Relaxed structures: Ag2FBr

In Ag2FBr, every Br atom was replaced by Cl or I. Each began in the structure of Ag2FBr, and the atoms and the lattice relaxed within its symmetry.

Ag2FCl (R-3m), unstable to distortion according to a learned potential, relaxed in PBE (GPAW):
{"group": "R-3m", "cell": {"a": 3.882, "c": 16.983}, "sites": [["Ag", "6c", 0, 0, 0.2377], ["Cl", "3a", 0, 0, 0], ["F", "3b", 0, 0, 0.5]]}

Ag2FCl (R-3m), held on the lattice of Ag2FBr, relaxed in PBE (GPAW):
{"group": "R-3m", "cell": {"a": 4.025, "c": 16.664}, "sites": [["Ag", "6c", 0, 0, 0.2369], ["Cl", "3a", 0, 0, 0], ["F", "3b", 0, 0, 0.5]]}
